Relaxed structures from a DFT study of N on S's site in MoS2 (P63/mmc)

They can include metastable forms and reference structures, such as a clean host or a free molecule. Learned potentials proposed many of the starting structures, and made any amorphous part.

A periodic cell (Mo18NS35, charge -1), relaxed in r2SCAN+rVV10:
54
Lattice="9.5196 0 0 4.7598 8.2442 0 0 0 12.4361" pbc="T T T"
S 1.591 0.913 1.554
S 4.762 0.915 1.556
S 7.933 0.913 1.554
S 3.176 3.663 1.556
S 6.349 3.663 1.557
S 9.522 3.664 1.554
S 4.762 6.41 1.557
S 7.936 6.41 1.556
S 11.11 6.41 1.556
Mo 3.171 1.825 3.11
Mo 6.345 1.826 3.111
Mo 9.518 1.826 3.104
Mo 4.758 4.574 3.111
Mo 7.932 4.574 3.11
Mo 11.104 4.574 3.11
Mo 6.345 7.323 3.11
Mo 9.518 7.321 3.109
Mo 12.691 7.323 3.111
S 1.587 0.916 4.664
S 4.763 0.913 4.664
S 7.939 0.916 4.663
S 3.175 3.661 4.665
S 6.351 3.661 4.665
S 9.523 3.658 4.663
S 4.763 6.411 4.665
S 7.936 6.41 4.664
S 11.108 6.41 4.664
S 3.134 1.823 7.747
S 6.385 1.825 7.745
S 7.961 4.541 7.749
S 11.079 4.545 7.747
S 4.759 4.576 7.743
S 9.52 7.325 7.738
S 6.329 7.367 7.75
S 12.711 7.36 7.747
N 9.517 1.827 8.274
Mo 4.767 0.904 9.292
Mo 1.502 0.97 9.323
Mo 8.018 0.963 9.323
Mo 9.525 3.558 9.323
Mo 3.173 3.663 9.292
Mo 6.355 3.665 9.293
Mo 4.766 6.415 9.295
Mo 7.943 6.417 9.29
Mo 11.102 6.42 9.292
S 3.165 1.82 10.837
S 6.351 1.821 10.839
S 4.76 4.575 10.845
S 7.947 4.571 10.841
S 11.093 4.573 10.838
S 6.349 7.34 10.842
S 9.52 7.325 10.841
S 12.689 7.333 10.841
S 9.514 1.824 11.007

A periodic cell (Mo18NS35, charge +1), relaxed in r2SCAN+rVV10:
54
Lattice="9.5196 0 0 4.7598 8.2442 0 0 0 12.4361" pbc="T T T"
S 1.593 0.912 1.58
S 4.762 0.915 1.581
S 7.931 0.912 1.579
S 3.177 3.663 1.582
S 6.347 3.663 1.582
S 9.522 3.666 1.579
S 4.762 6.408 1.583
S 7.936 6.411 1.582
S 11.108 6.411 1.581
Mo 3.169 1.827 3.135
Mo 6.343 1.827 3.134
Mo 9.516 1.827 3.126
Mo 4.756 4.574 3.139
Mo 7.929 4.574 3.134
Mo 11.102 4.574 3.134
Mo 6.342 7.323 3.136
Mo 9.516 7.323 3.136
Mo 12.689 7.323 3.135
S 1.585 0.921 4.679
S 4.762 0.92 4.681
S 7.938 0.92 4.679
S 3.171 3.664 4.683
S 6.35 3.663 4.683
S 9.521 3.661 4.679
S 4.76 6.417 4.684
S 7.934 6.413 4.681
S 11.109 6.412 4.681
S 3.132 1.825 7.712
S 6.381 1.831 7.708
S 7.955 4.543 7.709
S 11.081 4.542 7.712
S 4.76 4.577 7.689
S 9.515 7.321 7.695
S 6.328 7.359 7.708
S 12.712 7.354 7.708
N 9.514 1.824 8.298
Mo 4.767 0.925 9.236
Mo 3.182 3.669 9.238
Mo 6.349 3.672 9.239
Mo 4.768 6.409 9.24
Mo 7.94 6.416 9.239
Mo 11.117 6.414 9.236
Mo 1.514 0.964 9.274
Mo 8.017 0.964 9.263
Mo 9.525 3.579 9.279
S 3.17 1.829 10.783
S 6.348 1.831 10.78
S 4.76 4.578 10.797
S 7.935 4.577 10.79
S 11.104 4.576 10.785
S 6.345 7.331 10.79
S 9.518 7.326 10.778
S 12.696 7.329 10.783
S 9.517 1.83 10.968

A periodic cell (Mo18NS35, atomic moments summing to 0.8 μB), relaxed in r2SCAN+rVV10:
54
Lattice="9.5196 0 0 4.7598 8.2442 0 0 0 12.4361" pbc="T T T"
S 1.593 0.912 1.558
S 4.763 0.914 1.56
S 7.932 0.911 1.558
S 3.177 3.662 1.561
S 6.349 3.662 1.561
S 9.523 3.665 1.558
S 4.763 6.409 1.561
S 7.936 6.41 1.56
S 11.11 6.41 1.56
Mo 3.171 1.826 3.114
Mo 6.345 1.826 3.114
Mo 9.518 1.825 3.105
Mo 4.758 4.573 3.116
Mo 7.931 4.574 3.113
Mo 11.104 4.573 3.113
Mo 6.344 7.322 3.114
Mo 9.518 7.322 3.113
Mo 12.691 7.322 3.114
S 1.586 0.917 4.663
S 4.763 0.915 4.665
S 7.94 0.917 4.663
S 3.174 3.662 4.667
S 6.351 3.661 4.666
S 9.523 3.658 4.663
S 4.762 6.413 4.666
S 7.936 6.41 4.665
S 11.109 6.41 4.665
S 6.381 1.828 7.749
S 7.955 4.542 7.749
S 4.759 4.576 7.736
S 9.517 7.322 7.737
S 6.327 7.36 7.749
S 12.711 7.355 7.749
S 3.134 1.825 7.75
S 11.082 4.544 7.75
N 9.517 1.827 8.311
Mo 4.766 0.916 9.286
Mo 1.513 0.963 9.318
Mo 8.013 0.961 9.314
Mo 9.525 3.573 9.32
Mo 3.177 3.665 9.286
Mo 6.351 3.668 9.287
Mo 4.767 6.41 9.287
Mo 7.94 6.415 9.286
Mo 11.111 6.415 9.285
S 3.168 1.825 10.831
S 6.349 1.826 10.83
S 4.759 4.575 10.841
S 7.94 4.573 10.836
S 11.1 4.574 10.832
S 6.347 7.333 10.836
S 9.518 7.323 10.829
S 12.693 7.329 10.831
S 9.516 1.826 11.003

A periodic cell (Mo38NS75, atomic moments summing to 0.8 μB), relaxed in r2SCAN+rVV10:
114
Lattice="-11.1062 -8.2442 0 1.5866 -13.7404 0 -3.1732 -5.4962 12.4361" pbc="T T T"
S -7.933 -21.069 1.545
S -9.52 -18.319 1.545
S -6.348 -18.321 1.549
S -1.588 -15.572 1.548
S -9.52 -12.825 1.548
S -3.174 -12.825 1.549
S -0.002 -12.825 1.544
S -11.107 -10.076 1.547
S -7.934 -10.077 1.548
S -4.76 -10.077 1.548
S -1.587 -10.076 1.547
S -6.348 -7.328 1.547
S -3.174 -7.328 1.546
S 0 -7.329 1.547
S -4.762 -4.58 1.548
S -1.588 -4.58 1.547
S -7.936 -15.575 1.553
S -4.758 -15.574 1.554
S -6.347 -12.822 1.553
Mo -9.519 -20.151 3.099
Mo -6.348 -20.152 3.105
Mo -7.934 -17.406 3.108
Mo -4.761 -17.405 3.108
Mo -9.52 -14.655 3.106
Mo -6.347 -14.655 3.106
Mo -3.172 -14.654 3.108
Mo 0.001 -14.653 3.104
Mo -11.106 -11.906 3.104
Mo -7.934 -11.906 3.106
Mo -4.759 -11.906 3.107
Mo -1.584 -11.907 3.105
Mo -9.52 -9.157 3.104
Mo -6.346 -9.159 3.104
Mo -3.172 -9.159 3.104
Mo 0.002 -9.16 3.104
Mo -4.76 -6.411 3.104
Mo -1.586 -6.411 3.103
Mo -3.173 -3.662 3.104
S -7.939 -21.065 4.661
S -9.521 -18.326 4.662
S -6.349 -18.322 4.663
S -3.173 -18.321 4.661
S -11.108 -15.574 4.66
S -7.935 -15.574 4.662
S -4.761 -15.572 4.662
S -1.585 -15.572 4.66
S -9.522 -12.824 4.66
S -6.347 -12.824 4.661
S -3.172 -12.823 4.661
S 0.004 -12.822 4.661
S -11.107 -10.074 4.661
S -7.935 -10.074 4.66
S -4.76 -10.075 4.66
S -1.586 -10.077 4.66
S -6.348 -7.328 4.66
S -3.174 -7.328 4.659
S -1.587 -4.58 4.659
S -4.762 -17.403 7.738
S -1.58 -17.399 7.738
S -12.692 -14.666 7.736
S -9.522 -14.667 7.738
S -6.349 -14.662 7.737
S -3.162 -14.65 7.738
S -11.106 -11.906 7.737
S -7.939 -11.903 7.736
S -4.755 -11.906 7.737
S -6.358 -9.154 7.739
S -3.174 -9.162 7.737
S -4.77 -6.409 7.738
S -11.083 -22.859 7.752
S -6.396 -20.154 7.753
S -11.082 -17.445 7.751
S -7.96 -17.444 7.753
S -1.539 -11.909 7.751
S -9.542 -9.118 7.752
N -9.52 -20.153 8.322
Mo -9.52 -23.814 9.298
Mo -11.023 -21.021 9.33
Mo -8.014 -21.025 9.334
Mo -9.522 -18.411 9.334
Mo -12.693 -18.324 9.297
Mo -6.35 -18.321 9.298
Mo -3.174 -18.317 9.29
Mo -11.106 -15.581 9.294
Mo -7.937 -15.579 9.293
Mo -4.755 -15.571 9.29
Mo -1.579 -15.566 9.293
Mo -12.69 -12.828 9.291
Mo -9.523 -12.827 9.291
Mo -6.349 -12.824 9.289
Mo -3.165 -12.822 9.292
Mo -7.94 -10.072 9.294
Mo -4.764 -10.074 9.291
Mo -6.356 -7.326 9.295
Mo -3.179 -7.332 9.29
S -11.102 -22.89 10.85
S -12.684 -20.154 10.849
S -4.757 -17.4 10.849
S -1.581 -17.402 10.844
S -12.695 -14.662 10.846
S -9.521 -14.662 10.846
S -6.345 -14.657 10.844
S -3.168 -14.652 10.845
S -11.106 -11.912 10.85
S -7.936 -11.908 10.845
S -4.759 -11.906 10.843
S -6.352 -9.158 10.846
S -3.178 -9.158 10.849
S -4.764 -6.407 10.845
S -7.935 -22.893 10.852
S -6.355 -20.152 10.851
S -11.103 -17.409 10.851
S -7.938 -17.408 10.85
S -9.519 -20.15 11.017

A periodic cell (Mo38NS75, charge -1), relaxed in r2SCAN+rVV10:
114
Lattice="-11.1062 -8.2442 0 1.5866 -13.7404 0 -3.1732 -5.4962 12.4361" pbc="T T T"
S -7.932 -21.069 1.547
S -9.519 -18.319 1.548
S -1.587 -15.572 1.549
S -9.519 -12.824 1.549
S -3.174 -12.825 1.549
S -0.001 -12.825 1.546
S -11.106 -10.076 1.548
S -7.934 -10.077 1.549
S -4.76 -10.078 1.548
S -1.586 -10.077 1.548
S -6.348 -7.328 1.548
S -3.174 -7.329 1.548
S 0.001 -7.329 1.549
S -4.761 -4.579 1.549
S -1.587 -4.58 1.548
S -6.348 -18.32 1.55
S -7.935 -15.574 1.553
S -4.759 -15.574 1.552
S -6.347 -12.823 1.552
Mo -9.52 -20.153 3.1
Mo -6.348 -20.153 3.105
Mo -7.935 -17.407 3.107
Mo -4.761 -17.406 3.107
Mo -9.521 -14.656 3.106
Mo -6.347 -14.657 3.106
Mo -3.174 -14.657 3.106
Mo 0 -14.655 3.104
Mo -11.106 -11.908 3.104
Mo -7.934 -11.908 3.107
Mo -4.76 -11.909 3.106
Mo -1.586 -11.909 3.105
Mo -9.52 -9.159 3.105
Mo -6.347 -9.161 3.103
Mo -3.173 -9.161 3.104
Mo 0 -9.162 3.105
Mo -4.76 -6.412 3.103
Mo -1.587 -6.413 3.103
Mo -3.174 -3.664 3.104
S -7.938 -21.066 4.661
S -9.521 -18.326 4.662
S -6.348 -18.323 4.662
S -3.173 -18.321 4.66
S -11.107 -15.573 4.66
S -7.934 -15.573 4.662
S -4.761 -15.573 4.662
S -1.585 -15.572 4.66
S -9.521 -12.824 4.661
S -6.347 -12.825 4.662
S -3.172 -12.825 4.661
S 0.004 -12.822 4.661
S -11.107 -10.074 4.66
S -7.933 -10.074 4.66
S -4.76 -10.075 4.66
S -1.586 -10.077 4.66
S -6.347 -7.329 4.659
S -3.173 -7.329 4.659
S -1.587 -4.58 4.659
S -4.771 -17.41 7.747
S -1.581 -17.394 7.745
S -12.687 -14.666 7.745
S -9.521 -14.663 7.747
S -6.355 -14.665 7.744
S -3.167 -14.654 7.746
S -11.106 -11.896 7.747
S -7.938 -11.896 7.744
S -4.749 -11.91 7.744
S -6.353 -9.155 7.747
S -3.164 -9.167 7.747
S -4.771 -6.412 7.745
S -11.081 -22.847 7.758
S -6.407 -20.157 7.758
S -11.072 -17.454 7.758
S -7.968 -17.453 7.758
S -1.529 -11.913 7.758
S -9.546 -9.105 7.758
N -9.521 -20.153 8.296
Mo -9.52 -23.807 9.308
Mo -11.018 -21.017 9.345
Mo -8.023 -21.015 9.346
Mo -9.519 -18.425 9.346
Mo -12.685 -18.324 9.307
Mo -6.356 -18.325 9.308
Mo -3.174 -18.317 9.297
Mo -11.099 -15.582 9.302
Mo -7.943 -15.581 9.301
Mo -4.762 -15.574 9.297
Mo -1.582 -15.56 9.302
Mo -12.691 -12.825 9.297
Mo -9.521 -12.822 9.298
Mo -6.348 -12.824 9.294
Mo -3.162 -12.827 9.301
Mo -7.937 -10.063 9.301
Mo -4.758 -10.076 9.297
Mo -6.359 -7.329 9.302
Mo -3.175 -7.33 9.297
S -12.691 -14.662 10.85
S -6.351 -14.658 10.849
S -7.934 -11.902 10.849
S -4.756 -11.91 10.849
S -11.105 -22.887 10.864
S -7.935 -22.887 10.864
S -12.682 -20.158 10.863
S -6.36 -20.157 10.864
S -11.096 -17.413 10.864
S -7.945 -17.412 10.864
S -4.762 -17.405 10.855
S -1.584 -17.4 10.85
S -9.521 -14.656 10.852
S -3.174 -14.657 10.852
S -11.107 -11.906 10.855
S -6.347 -9.159 10.852
S -3.173 -9.161 10.855
S -4.765 -6.411 10.85
S -9.521 -20.153 11.031

A periodic cell (Mo18NS35, net moment 1 μB), relaxed in HSE06:
54
Lattice="9.5196 0 0 4.7598 8.2442 0 0 0 12.4361" pbc="T T T"
S 1.592 0.91 1.577
S 4.761 0.913 1.579
S 7.931 0.91 1.577
S 3.175 3.661 1.579
S 6.347 3.661 1.58
S 9.521 3.664 1.577
S 4.761 6.407 1.58
S 7.935 6.409 1.579
S 11.108 6.409 1.579
Mo 3.171 1.826 3.114
Mo 6.345 1.825 3.114
Mo 9.517 1.825 3.105
Mo 4.757 4.573 3.116
Mo 7.931 4.573 3.113
Mo 11.104 4.573 3.113
Mo 6.344 7.322 3.114
Mo 9.518 7.322 3.113
Mo 12.69 7.322 3.114
S 1.584 0.916 4.644
S 4.761 0.914 4.646
S 7.938 0.916 4.644
S 3.172 3.66 4.648
S 6.35 3.66 4.648
S 9.521 3.657 4.644
S 4.761 6.412 4.648
S 7.934 6.409 4.646
S 11.108 6.409 4.646
S 3.136 1.826 7.769
S 6.383 1.829 7.768
S 7.957 4.543 7.767
S 11.083 4.545 7.769
S 4.76 4.577 7.755
S 9.518 7.323 7.755
S 6.328 7.361 7.767
S 12.712 7.356 7.768
N 9.519 1.828 8.33
Mo 4.766 0.916 9.286
Mo 1.513 0.963 9.318
Mo 8.014 0.961 9.314
Mo 9.525 3.573 9.32
Mo 3.177 3.665 9.286
Mo 6.351 3.668 9.287
Mo 4.767 6.411 9.287
Mo 7.94 6.415 9.286
Mo 11.111 6.415 9.285
S 3.169 1.826 10.812
S 6.351 1.827 10.812
S 4.76 4.577 10.823
S 7.941 4.574 10.817
S 11.101 4.575 10.813
S 6.348 7.334 10.817
S 9.519 7.324 10.81
S 12.694 7.33 10.813
S 9.518 1.827 10.984

A periodic cell (Mo18NS35, net moment 1 μB), relaxed in DD-RSH-CAM:
54
Lattice="9.5196 0 0 4.7598 8.2442 0 0 0 12.4361" pbc="T T T"
S 1.592 0.91 1.578
S 4.761 0.913 1.579
S 7.931 0.91 1.577
S 3.176 3.661 1.58
S 6.347 3.661 1.58
S 9.521 3.664 1.577
S 4.761 6.408 1.581
S 7.935 6.409 1.58
S 11.108 6.409 1.579
Mo 3.171 1.825 3.114
Mo 6.344 1.825 3.114
Mo 9.517 1.825 3.105
Mo 4.757 4.573 3.116
Mo 7.931 4.573 3.113
Mo 11.104 4.573 3.113
Mo 6.344 7.322 3.114
Mo 9.517 7.322 3.113
Mo 12.69 7.322 3.114
S 1.585 0.916 4.644
S 4.761 0.914 4.646
S 7.938 0.916 4.644
S 3.172 3.661 4.648
S 6.35 3.66 4.647
S 9.521 3.657 4.644
S 4.761 6.412 4.647
S 7.934 6.409 4.646
S 11.108 6.409 4.646
S 3.135 1.826 7.769
S 6.383 1.829 7.768
S 7.956 4.543 7.768
S 11.083 4.545 7.769
S 4.76 4.577 7.755
S 9.518 7.323 7.756
S 6.328 7.361 7.768
S 12.712 7.356 7.768
N 9.519 1.828 8.33
Mo 4.767 0.916 9.286
Mo 1.513 0.964 9.318
Mo 8.014 0.961 9.314
Mo 9.525 3.574 9.32
Mo 3.178 3.665 9.286
Mo 6.351 3.668 9.287
Mo 4.767 6.411 9.287
Mo 7.94 6.415 9.286
Mo 11.111 6.415 9.285
S 3.169 1.826 10.812
S 6.351 1.827 10.811
S 4.76 4.576 10.822
S 7.941 4.574 10.817
S 11.101 4.575 10.813
S 6.348 7.334 10.816
S 9.519 7.324 10.81
S 12.694 7.33 10.812
S 9.518 1.827 10.984

A periodic cell (Mo18NS35, atomic moments summing to 0.9 μB), relaxed in HSE06:
54
Lattice="9.5196 0 0 4.7598 8.2442 0 0 0 12.4361" pbc="T T T"
S 1.592 0.91 1.58
S 4.761 0.913 1.582
S 7.931 0.91 1.58
S 3.175 3.661 1.583
S 6.347 3.661 1.583
S 9.521 3.664 1.58
S 4.761 6.407 1.583
S 7.935 6.409 1.582
S 11.108 6.409 1.582
Mo 3.171 1.826 3.114
Mo 6.344 1.825 3.114
Mo 9.517 1.825 3.105
Mo 4.757 4.573 3.116
Mo 7.931 4.573 3.113
Mo 11.104 4.573 3.113
Mo 6.344 7.322 3.114
Mo 9.518 7.322 3.113
Mo 12.69 7.322 3.114
S 1.584 0.916 4.641
S 4.761 0.914 4.643
S 7.938 0.916 4.641
S 3.172 3.66 4.645
S 6.35 3.66 4.644
S 9.521 3.657 4.641
S 4.761 6.412 4.644
S 7.934 6.409 4.643
S 11.108 6.409 4.643
S 3.136 1.826 7.772
S 6.383 1.829 7.771
S 7.957 4.543 7.77
S 11.083 4.545 7.772
S 4.76 4.577 7.758
S 9.518 7.323 7.758
S 6.328 7.361 7.771
S 12.712 7.356 7.771
N 9.519 1.828 8.333
Mo 4.766 0.916 9.286
Mo 1.513 0.963 9.318
Mo 8.014 0.961 9.314
Mo 9.525 3.573 9.32
Mo 3.178 3.665 9.286
Mo 6.351 3.668 9.287
Mo 4.767 6.411 9.287
Mo 7.94 6.415 9.286
Mo 11.111 6.415 9.285
S 3.169 1.826 10.809
S 6.351 1.827 10.809
S 4.761 4.577 10.819
S 7.941 4.574 10.814
S 11.101 4.575 10.81
S 6.348 7.334 10.814
S 9.519 7.324 10.807
S 12.694 7.33 10.81
S 9.518 1.827 10.981

A periodic cell (Mo18NS35, charge -1), relaxed in HSE06:
54
Lattice="9.5196 0 0 4.7598 8.2442 0 0 0 12.4361" pbc="T T T"
S 1.59 0.912 1.576
S 4.761 0.914 1.578
S 7.931 0.912 1.576
S 3.174 3.662 1.578
S 6.347 3.661 1.579
S 9.521 3.663 1.576
S 4.761 6.409 1.579
S 7.934 6.409 1.578
S 11.108 6.409 1.578
Mo 3.171 1.825 3.11
Mo 6.345 1.825 3.111
Mo 9.518 1.826 3.104
Mo 4.757 4.574 3.111
Mo 7.932 4.573 3.11
Mo 11.104 4.573 3.11
Mo 6.344 7.323 3.11
Mo 9.518 7.321 3.109
Mo 12.691 7.323 3.111
S 1.585 0.915 4.642
S 4.761 0.912 4.642
S 7.938 0.915 4.641
S 3.173 3.659 4.643
S 6.349 3.66 4.643
S 9.522 3.657 4.641
S 4.761 6.41 4.643
S 7.934 6.409 4.642
S 11.107 6.409 4.642
S 3.136 1.824 7.769
S 6.387 1.826 7.767
S 7.963 4.542 7.771
S 11.08 4.547 7.769
S 4.76 4.577 7.765
S 9.521 7.326 7.759
S 6.331 7.368 7.771
S 12.712 7.362 7.769
N 9.519 1.828 8.295
Mo 4.767 0.904 9.292
Mo 1.502 0.97 9.323
Mo 8.018 0.963 9.323
Mo 9.525 3.558 9.323
Mo 3.174 3.663 9.292
Mo 6.355 3.665 9.293
Mo 4.766 6.415 9.295
Mo 7.943 6.417 9.29
Mo 11.102 6.42 9.292
S 3.167 1.821 10.815
S 6.353 1.822 10.817
S 4.761 4.576 10.823
S 7.949 4.572 10.819
S 11.095 4.574 10.816
S 6.351 7.341 10.82
S 9.522 7.326 10.819
S 12.69 7.334 10.819
S 9.516 1.825 10.985

A periodic cell (Mo18NS35, atomic moments summing to 0.9 μB), relaxed in DD-RSH-CAM:
54
Lattice="9.5196 0 0 4.7598 8.2442 0 0 0 12.4361" pbc="T T T"
S 1.592 0.911 1.581
S 4.762 0.913 1.583
S 7.931 0.91 1.581
S 3.176 3.661 1.584
S 6.347 3.661 1.584
S 9.522 3.665 1.581
S 4.762 6.408 1.584
S 7.935 6.409 1.583
S 11.108 6.409 1.583
Mo 3.171 1.826 3.114
Mo 6.345 1.826 3.114
Mo 9.518 1.825 3.105
Mo 4.758 4.573 3.116
Mo 7.931 4.573 3.113
Mo 11.104 4.573 3.113
Mo 6.344 7.322 3.114
Mo 9.518 7.322 3.113
Mo 12.691 7.322 3.114
S 1.585 0.916 4.64
S 4.762 0.914 4.642
S 7.939 0.916 4.64
S 3.172 3.661 4.644
S 6.35 3.66 4.643
S 9.522 3.658 4.64
S 4.761 6.412 4.643
S 7.935 6.41 4.642
S 11.108 6.41 4.642
S 3.135 1.825 7.773
S 6.382 1.829 7.772
S 7.956 4.542 7.772
S 11.083 4.545 7.773
S 4.76 4.577 7.759
S 9.518 7.323 7.76
S 6.328 7.361 7.772
S 12.712 7.356 7.772
N 9.518 1.828 8.334
Mo 4.766 0.916 9.286
Mo 1.513 0.963 9.318
Mo 8.013 0.961 9.314
Mo 9.525 3.573 9.32
Mo 3.177 3.665 9.286
Mo 6.351 3.668 9.287
Mo 4.767 6.411 9.287
Mo 7.94 6.415 9.286
Mo 11.111 6.415 9.285
S 3.169 1.825 10.808
S 6.351 1.827 10.807
S 4.76 4.576 10.818
S 7.941 4.574 10.813
S 11.101 4.574 10.809
S 6.348 7.333 10.813
S 9.519 7.324 10.806
S 12.694 7.33 10.809
S 9.518 1.827 10.98

A periodic cell (Mo18NS35, charge -1), relaxed in DD-RSH-CAM:
54
Lattice="9.5196 0 0 4.7598 8.2442 0 0 0 12.4361" pbc="T T T"
S 1.59 0.913 1.577
S 4.761 0.914 1.579
S 7.932 0.912 1.577
S 3.175 3.662 1.579
S 6.348 3.662 1.58
S 9.521 3.664 1.577
S 4.761 6.409 1.58
S 7.934 6.409 1.579
S 11.109 6.409 1.579
Mo 3.171 1.825 3.11
Mo 6.345 1.826 3.111
Mo 9.518 1.826 3.104
Mo 4.758 4.574 3.111
Mo 7.932 4.574 3.11
Mo 11.104 4.573 3.11
Mo 6.344 7.323 3.11
Mo 9.518 7.322 3.109
Mo 12.691 7.323 3.111
S 1.586 0.916 4.641
S 4.762 0.912 4.641
S 7.938 0.915 4.64
S 3.173 3.66 4.642
S 6.349 3.66 4.642
S 9.522 3.657 4.64
S 4.762 6.411 4.642
S 7.935 6.409 4.641
S 11.107 6.409 4.641
S 3.135 1.824 7.77
S 6.386 1.826 7.769
S 7.963 4.542 7.772
S 11.08 4.546 7.77
S 4.76 4.577 7.766
S 9.521 7.326 7.761
S 6.33 7.368 7.772
S 12.712 7.361 7.77
N 9.519 1.828 8.297
Mo 4.767 0.904 9.292
Mo 1.502 0.97 9.323
Mo 8.018 0.963 9.323
Mo 9.525 3.558 9.323
Mo 3.173 3.663 9.292
Mo 6.355 3.665 9.293
Mo 4.766 6.415 9.295
Mo 7.943 6.417 9.29
Mo 11.102 6.42 9.292
S 3.167 1.821 10.814
S 6.353 1.822 10.816
S 4.761 4.576 10.822
S 7.948 4.572 10.818
S 11.094 4.574 10.815
S 6.35 7.34 10.819
S 9.521 7.326 10.818
S 12.69 7.334 10.818
S 9.515 1.825 10.984
